Relaxed structures: Fe3O4

The amount of P in Fe3O4 was varied, by putting it in place of one O atom in cells of 56 and 14 atoms. In each cell the atoms and the lattice relaxed.

Fe3O4 (Fd-3m), spin-polarized, relaxed in LDA (VASP) (doubtful):
{"group": "Fd-3m", "origin": 2, "cell": {"a": 7.981}, "sites": [["Fe", "8b", 0.125, 0.125, 0.625], ["Fe", "16c", 0, 0, 0], ["O", "32e", 0.0112, 0.0112, 0.2388]]}

P substituting for O in Fe3O4 (Fd-3m), 3.12% P, spin-polarized, relaxed in r2SCAN (our DFT code):
{"group": "R3m", "cell": {"a": 11.924, "c": 14.81}, "sites": [["Fe", "3a", 0, 0, 0.0983], ["Fe", "3a", 0, 0, 0.5075], ["Fe", "3a", 0, 0, 0.8721], ["Fe", "9b", 0.0016, 0.5008, 0.8746], ["Fe", "9b", 0.084, 0.1679, 0.6679], ["Fe", "9b", 0.1627, 0.0813, 0.3401], ["Fe", "9b", 0.1672, 0.3343, 0.4609], ["Fe", "9b", 0.1674, 0.3348, 0.8329], ["Fe", "18c", 0.0027, 0.2537, 0.9987], ["O", "3a", 0, 0, 0.7426], ["O", "9b", 0.0022, 0.5011, 0.257], ["O", "9b", 0.0793, 0.1587, 0.4199], ["O", "9b", 0.0876, 0.1751, 0.9175], ["O", "9b", 0.1607, 0.0804, 0.5874], ["O", "9b", 0.167, 0.334, 0.0778], ["O", "9b", 0.1823, 0.0911, 0.0742], ["O", "18c", 0.0082, 0.2542, 0.7491], ["O", "18c", 0.0896, 0.4135, 0.9199], ["P", "3a", 0, 0, 0.2428]]}

P substituting for O in Fe3O4 (Fd-3m), 3.12% P, spin-polarized, relaxed in PBEsol (our DFT code) (doubtful):
{"group": "R3m", "cell": {"a": 11.573, "c": 14.385}, "sites": [["Fe", "3a", 0, 0, 0.0016], ["Fe", "3a", 0, 0, 0.373], ["Fe", "3a", 0, 0, 0.595], ["Fe", "9b", 0.0004, 0.5002, 0.6246], ["Fe", "9b", 0.0084, 0.5042, 0.3752], ["Fe", "9b", 0.0859, 0.1718, 0.1628], ["Fe", "9b", 0.1619, 0.081, 0.8378], ["Fe", "9b", 0.1676, 0.3353, 0.3381], ["Fe", "18c", 0.001, 0.2496, 0.5], ["O", "3a", 0, 0, 0.2407], ["O", "9b", 0.0157, 0.5078, 0.2421], ["O", "9b", 0.0748, 0.1496, 0.9173], ["O", "9b", 0.0879, 0.1757, 0.4269], ["O", "9b", 0.1574, 0.0787, 0.0753], ["O", "9b", 0.1743, 0.3487, 0.0905], ["O", "9b", 0.1829, 0.0915, 0.5694], ["O", "18c", 0.0107, 0.265, 0.2455], ["O", "18c", 0.0903, 0.413, 0.4329], ["P", "3a", 0, 0, 0.7391]]}

P substituting for O in Fe3O4 (Fd-3m), 12.5% P, spin-polarized, relaxed in r2SCAN (our DFT code) (doubtful):
14
Lattice="2.9337 3.0658 -4.2423 2.9337 2.9337 4.1488 0 -5.9995 0.0934" pbc="T T T"
O 2.934 2.802 -2.217
P 2.934 -0.067 -2.027
Fe 2.934 -1.81 -0.794
O 4.516 1.644 -0.207
O 1.351 -4.356 -0.113
O 4.567 4.435 0.093
O 1.3 -1.564 0.187
Fe 2.934 1.534 0.99
O 2.934 -2.773 2.125
Fe 1.458 -1.497 2.09
Fe 4.409 -1.497 2.09
O 2.934 -0.002 2.076
Fe 2.934 -3.025 4.214
Fe 2.934 -0.022 4.176

P substituting for O in Fe3O4 (Fd-3m), 12.5% P, spin-polarized, relaxed in PBEsol (our DFT code):
14
Lattice="2.9052 3.063 -4.2202 2.9052 2.9052 4.1086 0 -5.9682 0.1116" pbc="T T T"
O 2.905 2.799 -2.194
P 2.905 -0.079 -1.998
Fe 2.905 -1.803 -0.78
O 4.458 1.652 -0.212
O 1.353 -4.316 -0.1
O 4.51 4.404 0.075
O 1.301 -1.564 0.186
Fe 2.905 1.516 0.982
O 2.905 -2.764 2.096
Fe 1.442 -1.502 2.082
Fe 4.369 -1.502 2.082
O 2.905 -0.022 2.07
Fe 2.905 -2.984 4.165
Fe 2.905 -0.039 4.151

P substituting for O in Fe3O4 (Fd-3m), 12.5% P, spin-polarized, relaxed in LDA (VASP) (doubtful):
14
Lattice="2.8626 2.8563 -4.0439 2.8626 2.8626 4.0483 0 -5.7189 -0.0044" pbc="T T T"
O 2.863 2.727 -2.167
P 2.863 -0.145 -1.922
Fe 2.863 -1.801 -0.75
O 1.29 -4.233 -0.143
O 4.436 1.486 -0.139
O 1.262 -1.392 0.092
O 4.463 4.327 0.096
Fe 2.863 1.536 0.938
Fe 1.426 -1.409 2.005
Fe 4.299 -1.409 2.005
O 2.863 0.042 1.994
O 2.863 -2.66 2.081
Fe 2.863 -2.804 4.007
Fe 2.863 0.027 4.036
